Relaxed structures from a DFT study of Cr on Ga's site in ZnInGaO4 (R3m)

They can include metastable forms and reference structures, such as a clean host or a free molecule. Learned potentials proposed many of the starting structures, and made any amorphous part.

A periodic cell (CrGa24In25O100Zn25, charge +2, atomic moments summing to 0.9 μB), relaxed in r2SCAN:
175
Lattice="-8.2766 -4.7785 8.5883 0 9.557 8.5883 -8.2766 4.7785 -8.5883" pbc="T T T"
Ga -9.933 3.823 -6.072
Ga -6.622 3.822 -6.072
O -8.277 4.778 -6.073
Ga -8.278 6.689 -6.072
O -9.939 3.818 -4.119
O -6.618 3.819 -4.119
O -8.278 6.695 -4.119
In -11.595 4.773 -3.058
In -8.277 4.776 -3.087
In -9.933 7.652 -3.058
In -13.247 1.911 -3.032
In -9.939 1.91 -3.047
In -6.618 1.91 -3.048
In -3.312 1.91 -3.034
In -4.965 4.772 -3.049
In -6.626 7.649 -3.048
In -8.28 10.514 -3.032
O -11.58 2.874 -1.965
O -8.28 2.878 -1.986
O -4.978 2.872 -1.965
O -9.926 5.729 -1.994
O -6.634 5.729 -1.987
O -8.281 8.588 -1.964
Zn -8.278 2.863 -0.051
Zn -9.938 5.736 -0.074
Zn -6.62 5.735 -0.054
Zn -11.585 2.864 -0.004
Zn -4.969 2.866 -0.004
Zn -8.276 8.599 -0.004
O -13.237 1.917 0.555
O -9.902 1.929 0.592
O -6.657 1.932 0.588
O -3.319 1.915 0.554
O -11.54 4.799 0.606
O -8.278 4.778 0.627
O -5.005 4.797 0.59
O -9.929 7.591 0.606
O -6.625 7.606 0.594
O -8.28 10.503 0.556
Ga -11.59 -0.96 2.525
Ga -8.277 -0.961 2.527
Ga -4.965 -0.958 2.524
O -13.244 -0.004 2.508
O -9.932 0.002 2.509
O -6.622 0.005 2.508
O -3.311 -0.002 2.51
Ga -13.265 1.895 2.523
Ga -9.965 1.896 2.536
Ga -6.585 1.899 2.536
Ga -3.295 1.9 2.521
O -14.901 2.866 2.508
O -11.604 2.852 2.507
O -4.954 2.857 2.501
O -1.655 2.866 2.51
O -8.269 3.021 2.52
Ga -11.645 4.734 2.545
Ga -4.935 4.748 2.537
Ga -14.909 4.774 2.526
Ga -1.653 4.776 2.524
O -6.75 5.646 2.522
O -13.245 5.729 2.51
O -9.798 5.651 2.534
O -3.316 5.729 2.508
Ga -13.248 7.647 2.528
Ga -3.307 7.646 2.527
Ga -9.926 7.714 2.544
Ga -6.626 7.682 2.536
O -11.586 8.604 2.51
O -8.274 8.62 2.508
O -4.969 8.598 2.509
Ga -11.591 10.523 2.526
Ga -8.276 10.538 2.523
Ga -4.966 10.516 2.525
O -9.934 11.469 2.508
O -6.62 11.47 2.508
Cr -8.304 4.797 2.557
O -8.269 4.772 4.433
O -11.588 -0.955 4.477
O -8.278 -0.954 4.475
O -4.971 -0.956 4.476
O -13.24 1.915 4.477
O -9.905 1.932 4.457
O -6.649 1.929 4.459
O -3.32 1.915 4.474
O -14.897 4.779 4.479
O -11.544 4.798 4.455
O -4.998 4.791 4.459
O -1.659 4.78 4.476
O -13.239 7.641 4.475
O -9.929 7.593 4.454
O -6.628 7.605 4.456
O -3.315 7.642 4.475
O -11.588 10.509 4.478
O -8.28 10.505 4.477
O -4.969 10.51 4.477
In -8.279 -2.875 5.546
In -9.932 -0.012 5.55
In -14.907 8.605 5.547
In -8.276 8.6 5.55
In -4.958 8.603 5.55
In -1.652 8.604 5.546
In -6.625 -0.011 5.552
In -8.278 2.845 5.594
In -11.588 2.862 5.551
In -4.966 2.864 5.554
In -13.251 5.74 5.553
In -9.947 5.74 5.623
In -6.605 5.742 5.598
In -3.305 5.739 5.553
In -11.599 8.602 5.552
O -9.933 -1.915 6.607
O -6.625 -1.914 6.608
O -8.279 0.945 6.615
O -11.585 0.958 6.605
O -4.967 0.956 6.61
O -13.235 3.826 6.603
O -9.926 3.824 6.608
O -6.632 3.826 6.606
O -3.314 3.821 6.61
O -14.901 6.691 6.608
O -11.597 6.693 6.619
O -8.277 6.68 6.608
O -4.96 6.694 6.615
O -1.656 6.691 6.609
O -9.933 9.545 6.602
O -6.624 9.549 6.604
O -13.247 9.556 6.608
O -3.31 9.557 6.607
Zn -9.932 -1.916 8.574
Zn -6.626 -1.916 8.575
Zn -8.278 0.942 8.59
Zn -11.59 0.954 8.578
Zn -4.964 0.953 8.58
Zn -13.243 3.822 8.578
Zn -9.935 3.815 8.597
Zn -6.619 3.818 8.593
Zn -3.31 3.82 8.58
Zn -14.903 6.693 8.576
Zn -11.601 6.695 8.596
Zn -8.275 6.692 8.597
Zn -4.958 6.694 8.59
Zn -1.655 6.694 8.575
Zn -13.249 9.557 8.575
Zn -9.933 9.554 8.577
Zn -6.623 9.556 8.577
Zn -3.308 9.557 8.574
O -8.279 -2.868 9.141
O -9.944 -0.004 9.143
O -6.61 -0.003 9.145
O -11.597 2.86 9.144
O -8.276 2.86 9.137
O -4.957 2.859 9.147
O -13.254 5.725 9.144
O -9.937 5.734 9.132
O -6.617 5.733 9.136
O -3.304 5.723 9.145
O -14.901 8.602 9.14
O -11.587 8.612 9.144
O -8.278 8.609 9.144
O -4.97 8.611 9.143
O -1.656 8.602 9.141
O -8.279 0.951 11.09
Ga -8.277 2.865 11.113
O -9.933 3.82 11.086
O -6.62 3.82 11.087
Ga -9.933 5.733 11.111
Ga -6.621 5.734 11.113
O -11.59 6.69 11.088
O -8.277 6.689 11.085
O -4.965 6.691 11.089
O -8.278 2.861 13.062
O -9.937 5.735 13.06
O -6.619 5.735 13.061
O -8.279 4.778 15.194
Zn -8.279 4.779 17.161

A periodic cell (CrGa8In9O36Zn9, charge +3), relaxed in HSE06:
63
Lattice="-4.966 -8.6013 0 4.966 -8.6013 0 -1.6553 -4.7785 8.5883" pbc="T T T"
Zn -4.958 -8.609 0.012
Zn -0.017 -5.727 0.001
O 1.653 -6.692 0.535
O 0.046 -15.262 0.609
O -1.611 -12.398 0.601
O -3.307 -9.562 0.56
O -0.003 -9.613 0.602
O 3.306 -9.615 0.609
O -1.702 -6.669 0.625
O -0.043 -3.796 0.624
O 1.649 -12.422 0.68
O -0.004 -17.203 2.506
Ga -0.07 -15.314 2.526
O -1.681 -14.35 2.506
O 1.663 -14.105 2.528
Ga -1.702 -12.472 2.53
O 0.196 -11.586 2.522
O 3.114 -11.594 2.528
O -3.303 -11.48 2.516
Ga -3.304 -9.563 2.515
Ga 0.016 -9.495 2.529
Ga 3.294 -9.489 2.525
O -1.643 -8.605 2.516
O 1.653 -8.575 2.506
Ga -1.577 -6.72 2.542
Ga 1.656 -6.692 2.518
O 0.03 -5.753 2.509
Ga 0.063 -3.878 2.542
Cr 1.656 -12.427 2.572
O -1.661 -18.227 4.425
O 0.055 -15.255 4.425
O -5.018 -12.404 4.447
O -1.596 -12.396 4.441
O 1.651 -12.422 4.367
O 0.003 -9.627 4.44
O -1.701 -6.658 4.446
O -3.313 -15.292 4.481
O -3.306 -9.562 4.457
In 0.007 -17.208 5.474
In -1.655 -14.33 5.512
In -3.307 -11.461 5.516
In -1.662 -8.611 5.515
In 1.649 -8.608 5.512
In 0 -5.736 5.55
In 1.654 -14.364 5.609
In -0.033 -11.451 5.641
In 3.334 -11.456 5.609
O -1.63 -16.263 6.541
O -3.305 -13.355 6.579
O 0.01 -13.384 6.59
O -4.957 -10.488 6.587
O -1.685 -10.497 6.615
O 1.663 -10.521 6.59
O -3.327 -7.668 6.586
O -0.019 -7.665 6.578
O -1.681 -4.765 6.602
Zn -1.675 -16.238 8.485
Zn -4.956 -10.528 8.519
Zn -3.294 -7.65 8.519
Zn -3.309 -19.107 8.584
Zn -3.319 -13.38 8.567
Zn -0.007 -13.389 8.584
Zn -0.006 -7.643 8.567

A periodic cell (CrGa8In9O36Zn9, charge +2, net moment 1 μB), relaxed in HSE06:
63
Lattice="-4.966 -8.6013 0 4.966 -8.6013 0 -1.6553 -4.7785 8.5883" pbc="T T T"
Zn -4.96 -8.607 0.003
Zn -0.015 -5.728 0
O 1.653 -6.691 0.542
O 0.029 -15.278 0.594
O -1.611 -12.399 0.604
O 1.657 -12.427 0.641
O -3.305 -9.563 0.557
O -0.002 -9.611 0.605
O 3.312 -9.594 0.596
O -1.688 -6.681 0.599
O -0.027 -3.803 0.599
O -0.001 -17.204 2.511
Ga -0.036 -15.299 2.524
O -1.673 -14.349 2.505
O 1.659 -14.155 2.524
Ga -1.717 -12.471 2.532
O 0.169 -11.57 2.536
O 3.153 -11.567 2.526
O -3.321 -11.477 2.512
Ga -3.309 -9.56 2.516
Ga 0.008 -9.483 2.532
Ga 3.299 -9.523 2.525
O -1.655 -8.59 2.512
O 1.657 -8.582 2.506
Ga -1.621 -6.687 2.536
Ga 1.65 -6.689 2.517
O 0.013 -5.744 2.503
Ga 0.014 -3.858 2.536
Cr 1.62 -12.405 2.553
O -1.657 -18.2 4.438
O 0.032 -15.273 4.439
O -1.605 -12.399 4.442
O 1.67 -12.435 4.416
O 0.001 -9.617 4.442
O -3.314 -15.291 4.473
O -4.99 -12.414 4.457
O -3.3 -9.566 4.461
O -1.677 -6.677 4.457
In 0.009 -17.209 5.487
In -1.654 -14.333 5.512
In -3.308 -11.464 5.526
In -1.66 -8.609 5.525
In 1.653 -8.606 5.512
In 0.002 -5.737 5.547
In 1.657 -14.352 5.57
In -0.01 -11.465 5.619
In 3.325 -11.465 5.572
O -1.639 -16.258 6.555
O -3.298 -13.366 6.587
O 0.002 -13.39 6.598
O -4.963 -10.497 6.591
O -1.668 -10.506 6.61
O 1.663 -10.512 6.598
O -3.323 -7.658 6.59
O -0.007 -7.666 6.587
O -1.668 -4.773 6.601
Zn -1.66 -16.246 8.496
Zn -4.962 -10.518 8.541
Zn -3.306 -7.65 8.539
Zn -3.306 -19.111 8.587
Zn -3.315 -13.38 8.573
Zn -0.002 -13.389 8.587
Zn -0.004 -7.646 8.573

A periodic cell (CrGa8In9O36Zn9, charge +1, net moment 2 μB), relaxed in HSE06:
63
Lattice="-4.966 -8.6013 0 4.966 -8.6013 0 -1.6553 -4.7785 8.5883" pbc="T T T"
Zn -1.653 -14.331 0.007
Zn -4.963 -8.606 0.009
Zn 1.65 -8.609 0.006
Zn -0.009 -5.732 0.004
O 0.02 -15.284 0.594
O -1.639 -12.41 0.591
O 1.655 -12.426 0.592
O -3.308 -9.561 0.569
O -0.006 -9.582 0.591
O 3.312 -9.582 0.594
O -1.678 -6.685 0.595
O 1.654 -6.692 0.561
O -0.018 -3.809 0.595
O 0.001 -17.205 2.521
Ga -0.022 -15.295 2.536
O -1.663 -14.341 2.517
O 1.658 -14.22 2.534
Ga -1.667 -12.444 2.539
O -3.308 -11.475 2.525
O 0.103 -11.53 2.53
O 3.211 -11.531 2.536
Ga -3.307 -9.561 2.531
Ga 0.01 -9.54 2.538
Ga 3.302 -9.539 2.536
O -1.65 -8.603 2.524
O 1.655 -8.595 2.518
Ga -1.63 -6.695 2.54
Ga 1.655 -6.692 2.532
O 0.01 -5.741 2.515
Ga 0.016 -3.845 2.54
Cr 1.657 -12.427 2.55
O -1.655 -18.182 4.463
O -3.313 -15.292 4.486
O 0.019 -15.283 4.463
O -4.981 -12.419 4.472
O -1.634 -12.414 4.471
O 1.653 -12.425 4.481
O -3.307 -9.562 4.479
O -0.001 -9.584 4.47
O -1.67 -6.682 4.471
In 0.003 -17.206 5.524
In -1.656 -14.335 5.54
In -3.309 -11.467 5.542
In -1.657 -8.606 5.541
In 1.652 -8.604 5.54
In 1.654 -14.337 5.569
In -0.003 -11.468 5.588
In 3.31 -11.47 5.569
In -0.001 -5.736 5.557
O -1.648 -16.252 6.585
O -3.309 -13.371 6.602
O -0.006 -13.388 6.614
O -4.968 -10.507 6.598
O -1.664 -10.509 6.616
O 1.659 -10.506 6.614
O -0.008 -7.654 6.602
O -3.317 -7.649 6.598
O -1.659 -4.778 6.616
Zn -1.652 -16.252 8.551
Zn -3.314 -13.381 8.584
Zn -4.965 -10.508 8.559
Zn -3.316 -7.653 8.558
Zn -0.003 -7.647 8.584

A periodic cell (CrGa8In9O36Zn9, net moment 3 μB), relaxed in HSE06:
63
Lattice="-4.966 -8.6013 0 4.966 -8.6013 0 -1.6553 -4.7785 8.5883" pbc="T T T"
Zn 0.017 -11.48 0.006
O -0.019 -15.299 0.559
O -1.647 -12.426 0.57
O 1.682 -12.443 0.566
O -3.312 -9.559 0.567
O 0.004 -9.567 0.57
O 3.305 -9.542 0.559
O -1.664 -6.698 0.572
O 1.639 -6.683 0.567
O -0.001 -3.815 0.573
O 0.007 -17.209 2.522
Ga -0.021 -15.312 2.536
O 1.616 -14.386 2.525
O -1.664 -14.342 2.52
Ga -1.64 -12.431 2.536
Cr 1.689 -12.447 2.533
O -3.295 -11.471 2.521
O 0.028 -11.485 2.522
O 3.33 -11.412 2.526
Ga -3.305 -9.562 2.535
Ga 0.013 -9.568 2.536
Ga 3.315 -9.532 2.536
O -1.646 -8.617 2.521
O 1.655 -8.592 2.52
Ga -1.665 -6.709 2.535
Ga 1.64 -6.682 2.536
O -0.017 -5.726 2.519
Ga 0.008 -3.808 2.535
O -1.66 -18.144 4.496
O -3.319 -15.288 4.489
O -0.016 -15.298 4.496
O -4.963 -12.421 4.482
O -1.648 -12.426 4.486
O 1.678 -12.44 4.489
O -3.311 -9.559 4.489
O 0.004 -9.565 4.487
O -1.658 -6.698 4.483
In -0.004 -17.203 5.559
In -1.66 -14.338 5.558
In 1.651 -14.342 5.551
In -3.309 -11.469 5.551
In 0.005 -11.473 5.55
In 3.313 -11.464 5.551
In -1.655 -8.606 5.551
In 1.654 -8.599 5.559
In -0.004 -5.733 5.551
O -1.661 -16.245 6.62
O -3.314 -13.377 6.609
O -0.003 -13.377 6.605
O -4.968 -10.515 6.608
O -1.658 -10.512 6.609
O 1.65 -10.514 6.606
O -3.311 -7.645 6.607
O -0.005 -7.646 6.609
O -1.653 -4.781 6.601
Zn -0.014 -19.132 8.583
Zn -4.96 -16.248 8.587
Zn 1.66 -16.23 8.583
Zn -3.308 -13.389 8.587
Zn -0.006 -13.371 8.583
Zn -1.672 -10.506 8.587
Zn 1.643 -10.515 8.584
Zn -1.655 -4.782 8.577

A periodic cell (CrGa8In9O36Zn9, charge -1, net moment 4 μB), relaxed in HSE06:
63
Lattice="-4.966 -8.6013 0 4.966 -8.6013 0 -1.6553 -4.7785 8.5883" pbc="T T T"
Zn 1.651 -14.339 0.014
Zn -0.008 -11.467 0.021
Zn 3.309 -11.467 0.014
O -0.022 -15.3 0.538
O -1.674 -12.444 0.538
O 1.652 -12.424 0.484
O 0.006 -9.535 0.539
O 3.305 -9.537 0.538
O -1.635 -6.696 0.532
O 0.013 -3.842 0.531
O -3.313 -9.559 0.558
O 1.656 -6.693 0.557
O 0.006 -17.208 2.509
Ga 0.005 -15.31 2.525
O 1.659 -14.494 2.503
O -1.652 -14.342 2.511
Ga -1.668 -12.423 2.523
Cr 1.648 -12.422 2.507
O -3.31 -11.468 2.509
O -0.138 -11.391 2.506
O 3.449 -11.395 2.503
Ga -3.312 -9.558 2.532
Ga -0.009 -9.55 2.523
Ga 3.328 -9.555 2.525
O -1.657 -8.605 2.51
O 1.661 -8.604 2.511
Ga -1.654 -6.706 2.52
Ga 1.659 -6.694 2.526
O 0.005 -5.739 2.508
Ga 0.012 -3.819 2.52
O -1.656 -18.138 4.498
O -3.309 -15.295 4.479
O -0.02 -15.304 4.498
O -4.95 -12.444 4.49
O -1.673 -12.446 4.49
O 1.656 -12.426 4.517
O -3.312 -9.559 4.486
O 0.008 -9.534 4.491
O -1.631 -6.698 4.491
In 1.656 -14.338 5.522
In -3.314 -11.475 5.55
In -0.002 -11.469 5.513
In 3.313 -11.471 5.523
In 0.004 -5.736 5.549
In -0.002 -17.203 5.576
In -1.661 -14.34 5.558
In -1.654 -8.6 5.55
In 1.655 -8.597 5.558
O -1.669 -16.24 6.616
O -3.317 -13.385 6.608
O -0.006 -13.378 6.589
O -4.969 -10.523 6.601
O -1.653 -10.516 6.586
O 1.65 -10.511 6.59
O -3.304 -7.639 6.601
O 0 -7.639 6.606
O -1.651 -4.783 6.594
Zn -3.313 -13.381 8.578
Zn 0.001 -13.378 8.56
Zn -1.648 -10.52 8.563
Zn 1.651 -10.519 8.561
Zn -0.002 -7.647 8.577
Zn -1.658 -4.78 8.566

A periodic cell (CrGa8In9O36Zn9, charge +3), relaxed in DD-RSH-CAM:
63
Lattice="-4.966 -8.6013 0 4.966 -8.6013 0 -1.6553 -4.7785 8.5883" pbc="T T T"
Zn -4.958 -8.608 0.014
O 1.654 -6.692 0.541
O 0.042 -15.265 0.625
O -1.613 -12.401 0.618
O -3.309 -9.561 0.572
O -0.001 -9.609 0.619
O 3.307 -9.61 0.625
O -1.701 -6.669 0.64
O -0.043 -3.798 0.64
O 1.649 -12.423 0.665
O -0.004 -17.203 2.51
Ga -0.085 -15.322 2.528
O -1.688 -14.355 2.511
O 1.66 -14.069 2.525
Ga -1.714 -12.481 2.531
O 0.225 -11.602 2.523
O 3.081 -11.61 2.525
O -3.303 -11.479 2.52
Ga -3.305 -9.562 2.521
Ga 0.018 -9.481 2.531
Ga 3.294 -9.472 2.528
O -1.644 -8.605 2.52
O 1.654 -8.566 2.511
Ga -1.563 -6.726 2.541
Ga 1.656 -6.692 2.52
O 0.038 -5.758 2.512
Ga 0.075 -3.887 2.541
Cr 1.655 -12.426 2.582
O -1.66 -18.225 4.418
O 0.053 -15.257 4.418
O -5.018 -12.404 4.435
O -1.596 -12.398 4.432
O 1.651 -12.423 4.362
O 0.005 -9.625 4.432
O -1.701 -6.657 4.434
O -3.313 -15.292 4.485
O -3.308 -9.561 4.456
In 0.008 -17.209 5.484
In -1.656 -14.332 5.512
In -3.308 -11.461 5.513
In -1.663 -8.61 5.513
In 1.65 -8.606 5.512
In 0.001 -5.736 5.547
In 1.655 -14.367 5.6
In -0.035 -11.45 5.631
In 3.337 -11.455 5.6
O -1.631 -16.262 6.537
O -3.306 -13.354 6.57
O 0.011 -13.383 6.573
O -4.958 -10.494 6.578
O -1.683 -10.498 6.6
O 1.662 -10.523 6.573
O -3.323 -7.663 6.577
O -0.021 -7.665 6.569
O -1.68 -4.765 6.584
Zn -1.663 -16.244 8.501
Zn -4.959 -10.517 8.53
Zn -3.305 -7.653 8.529
Zn -3.309 -19.11 8.581
Zn -3.32 -13.38 8.576
Zn -0.005 -13.388 8.581
Zn -1.67 -10.506 8.586
Zn -0.006 -7.642 8.576

A periodic cell (CrGa8In9O36Zn9, charge +2, net moment 1 μB), relaxed in DD-RSH-CAM:
63
Lattice="-4.966 -8.6013 0 4.966 -8.6013 0 -1.6553 -4.7785 8.5883" pbc="T T T"
Zn -4.961 -8.607 0.005
O 0.024 -15.279 0.607
O -1.613 -12.4 0.621
O 1.663 -12.431 0.645
O -3.307 -9.562 0.571
O -0.003 -9.609 0.621
O 3.31 -9.588 0.608
O -1.685 -6.681 0.609
O 1.651 -6.69 0.551
O -0.025 -3.805 0.61
O -0.001 -17.203 2.512
Ga -0.044 -15.303 2.529
O -1.679 -14.355 2.509
O 1.655 -14.152 2.523
Ga -1.732 -12.483 2.535
O 0.196 -11.585 2.536
O 3.148 -11.565 2.524
O -3.324 -11.476 2.513
Ga -3.311 -9.558 2.523
Ga 0.01 -9.463 2.534
Ga 3.297 -9.515 2.529
O -1.657 -8.588 2.513
O 1.659 -8.573 2.508
Ga -1.617 -6.686 2.537
Ga 1.649 -6.688 2.523
O 0.016 -5.745 2.507
Ga 0.015 -3.862 2.538
Cr 1.625 -12.409 2.552
O -1.656 -18.195 4.438
O 0.029 -15.276 4.439
O -1.607 -12.4 4.434
O 1.679 -12.44 4.414
O 0.001 -9.614 4.433
O -3.314 -15.291 4.478
O -4.986 -12.415 4.453
O -3.303 -9.564 4.464
O -1.675 -6.68 4.453
In 0.009 -17.209 5.494
In -1.653 -14.335 5.513
In -3.309 -11.463 5.523
In -1.66 -8.608 5.522
In 1.654 -8.607 5.513
In 0.001 -5.737 5.545
In 1.659 -14.35 5.559
In -0.008 -11.466 5.602
In 3.323 -11.467 5.559
O -1.64 -16.257 6.551
O -3.297 -13.365 6.575
O 0.003 -13.386 6.581
O -4.965 -10.501 6.58
O -1.666 -10.507 6.592
O 1.661 -10.514 6.581
O -3.321 -7.654 6.58
O -0.007 -7.668 6.575
O -1.668 -4.772 6.588
Zn -1.658 -16.248 8.506
Zn -4.964 -10.523 8.547
Zn -3.303 -7.646 8.546
Zn -3.307 -19.113 8.586
Zn -3.318 -13.38 8.578
Zn -0.001 -13.387 8.585
Zn -1.67 -10.507 8.585
Zn -0.006 -7.643 8.578

A periodic cell (CrGa8In9O36Zn9, charge +1, net moment 2 μB), relaxed in DD-RSH-CAM:
63
Lattice="-4.966 -8.6013 0 4.966 -8.6013 0 -1.6553 -4.7785 8.5883" pbc="T T T"
Zn -1.654 -14.332 0.007
Zn -4.962 -8.606 0.013
Zn 1.651 -8.609 0.008
Zn -0.008 -5.732 0.003
O 0.018 -15.283 0.604
O -1.639 -12.412 0.599
O 1.655 -12.426 0.611
O -3.308 -9.561 0.581
O -0.005 -9.581 0.601
O 3.311 -9.581 0.605
O -1.676 -6.684 0.603
O 1.654 -6.692 0.573
O -0.018 -3.811 0.602
O -0.001 -17.204 2.524
Ga -0.021 -15.293 2.538
O -1.663 -14.341 2.518
O 1.658 -14.213 2.536
Ga -1.666 -12.443 2.539
O -3.308 -11.476 2.525
O 0.11 -11.534 2.531
O 3.205 -11.535 2.537
Ga -3.307 -9.561 2.533
Ga 0.01 -9.542 2.54
Ga 3.3 -9.541 2.538
O -1.649 -8.603 2.526
O 1.654 -8.595 2.519
Ga -1.631 -6.695 2.54
Ga 1.655 -6.691 2.533
O 0.009 -5.741 2.513
Ga 0.015 -3.845 2.539
Cr 1.657 -12.426 2.559
O -1.656 -18.182 4.462
O -3.314 -15.292 4.483
O 0.018 -15.283 4.462
O -4.982 -12.42 4.466
O -1.636 -12.415 4.468
O 1.654 -12.426 4.475
O -3.306 -9.563 4.478
O 0 -9.583 4.469
O -1.669 -6.682 4.467
In 0.003 -17.206 5.522
In -1.656 -14.335 5.54
In -3.314 -11.47 5.54
In -1.659 -8.602 5.54
In 1.654 -8.603 5.54
In 1.657 -14.339 5.568
In -0.004 -11.47 5.586
In 3.315 -11.471 5.568
In -0.003 -5.732 5.554
O -1.648 -16.252 6.577
O -3.31 -13.373 6.591
O -0.004 -13.388 6.601
O -4.967 -10.505 6.591
O -1.665 -10.509 6.599
O 1.659 -10.508 6.599
O -0.007 -7.651 6.589
O -3.319 -7.649 6.59
O -1.661 -4.777 6.605
Zn -1.652 -16.251 8.555
Zn -3.314 -13.382 8.587
Zn -4.965 -10.51 8.563
Zn -3.315 -7.652 8.562
Zn -0.002 -7.646 8.586

A periodic cell (CrGa8In9O36Zn9, net moment 3 μB), relaxed in DD-RSH-CAM:
63
Lattice="-4.966 -8.6013 0 4.966 -8.6013 0 -1.6553 -4.7785 8.5883" pbc="T T T"
Zn -3.305 -11.47 0.002
Zn 0.015 -11.479 0.006
Zn -1.653 -8.61 0.001
Zn -0.013 -5.729 0.002
O -0.017 -15.298 0.57
O -1.648 -12.426 0.58
O 1.68 -12.441 0.572
O -3.311 -9.559 0.577
O 0.004 -9.565 0.579
O 3.306 -9.543 0.571
O -1.663 -6.697 0.582
O 1.642 -6.684 0.579
O 0 -3.816 0.583
O 0.005 -17.208 2.523
Ga -0.019 -15.311 2.538
O 1.618 -14.388 2.527
O -1.664 -14.342 2.521
Ga -1.644 -12.43 2.537
Cr 1.682 -12.442 2.535
O -3.296 -11.47 2.521
O 0.019 -11.481 2.522
O 3.334 -11.413 2.529
Ga -3.307 -9.561 2.537
Ga 0.01 -9.566 2.537
Ga 3.315 -9.534 2.539
O -1.648 -8.617 2.521
O 1.655 -8.593 2.521
Ga -1.664 -6.71 2.537
Ga 1.641 -6.683 2.538
O -0.016 -5.727 2.521
Ga 0.01 -3.808 2.538
O -1.659 -18.143 4.496
O -3.317 -15.289 4.487
O -0.017 -15.299 4.494
O -4.961 -12.424 4.482
O -1.649 -12.427 4.484
O 1.676 -12.44 4.49
O -3.311 -9.559 4.485
O 0.003 -9.565 4.484
O -1.656 -6.698 4.48
In 1.653 -14.341 5.548
In -3.308 -11.465 5.548
In 0.004 -11.472 5.548
In 3.311 -11.467 5.548
In -1.657 -8.606 5.547
In 0.002 -17.204 5.556
In -1.657 -14.336 5.557
In 1.65 -8.601 5.557
In -0.005 -5.736 5.55
O -1.661 -16.246 6.605
O -3.314 -13.376 6.595
O -0.001 -13.377 6.595
O -4.972 -10.516 6.596
O -1.658 -10.512 6.597
O 1.651 -10.514 6.595
O -3.311 -7.642 6.597
O -0.006 -7.647 6.598
O -1.651 -4.782 6.592
Zn -0.012 -19.131 8.585
Zn 1.661 -16.232 8.586
Zn -0.005 -13.372 8.587
Zn 1.645 -10.516 8.587
Zn -1.655 -4.782 8.582

A periodic cell (CrGa8In9O36Zn9, charge -1, net moment 4 μB), relaxed in DD-RSH-CAM:
63
Lattice="-4.966 -8.6013 0 4.966 -8.6013 0 -1.6553 -4.7785 8.5883" pbc="T T T"
Zn 1.651 -14.341 0.016
Zn -0.006 -11.467 0.023
Zn 3.311 -11.465 0.016
O -0.025 -15.301 0.547
O -1.674 -12.443 0.548
O 1.654 -12.425 0.482
O 0.005 -9.535 0.548
O 3.304 -9.535 0.547
O -1.634 -6.697 0.541
O 0.015 -3.842 0.54
O -3.312 -9.559 0.567
O 1.655 -6.693 0.568
O 0.007 -17.208 2.508
Ga 0.004 -15.315 2.526
O 1.658 -14.512 2.502
O -1.652 -14.341 2.511
Ga -1.671 -12.419 2.525
Cr 1.653 -12.424 2.513
O -3.309 -11.466 2.509
O -0.149 -11.384 2.505
O 3.464 -11.385 2.502
Ga -3.312 -9.558 2.532
Ga 3.331 -9.551 2.526
Ga -0.014 -9.549 2.525
O -1.658 -8.606 2.509
O 1.66 -8.604 2.512
Ga -1.655 -6.711 2.523
Ga 1.658 -6.693 2.528
O 0.002 -5.738 2.509
Ga 0.017 -3.816 2.522
O -1.658 -18.138 4.496
O -3.31 -15.295 4.476
O -0.021 -15.303 4.496
O -4.95 -12.445 4.488
O -1.673 -12.446 4.49
O 1.656 -12.426 4.534
O -3.311 -9.559 4.482
O 0.008 -9.535 4.49
O -1.631 -6.698 4.489
In 1.656 -14.34 5.524
In -3.314 -11.474 5.544
In -0.003 -11.469 5.517
In 3.315 -11.47 5.525
In -1.654 -8.6 5.545
In 0.004 -5.736 5.545
In -0.003 -17.204 5.57
In -1.662 -14.34 5.553
In 1.655 -8.597 5.554
O -1.669 -16.24 6.602
O -3.317 -13.384 6.596
O -0.01 -13.38 6.581
O -4.968 -10.523 6.589
O -1.655 -10.515 6.576
O 1.65 -10.507 6.582
O -3.304 -7.641 6.588
O -0.001 -7.639 6.594
O -1.648 -4.784 6.586
Zn -3.312 -13.382 8.58
Zn -0.001 -13.376 8.565
Zn -1.649 -10.519 8.567
Zn 1.65 -10.518 8.565
Zn -0.001 -7.648 8.579
Zn -1.659 -4.779 8.569
